Relaxed structures: GaAlBi2

In GaAlBi2, every Al atom was replaced by Sc, In or Tl. Each began in the structure of GaAlBi2, and the atoms and the lattice relaxed within its symmetry.

GaScBi2 (Ama2), held on the lattice of GaAlBi2, relaxed in PBEsol (GPAW):
{"group": "Ama2", "cell": {"a": 8.992, "b": 8.971, "c": 12.628}, "sites": [["Bi", "4b", 0.25, 0.4502, 0.8254], ["Bi", "4b", 0.25, 0.4706, 0.4181], ["Bi", "8c", 0.0033, 0.2145, 0.625], ["Ga", "4a", 0, 0, 0.0439], ["Ga", "4b", 0.25, 0.1643, 0.7481], ["Sc", "4a", 0, 0, 0.4572], ["Sc", "4b", 0.25, 0.2453, 0.2575]]}
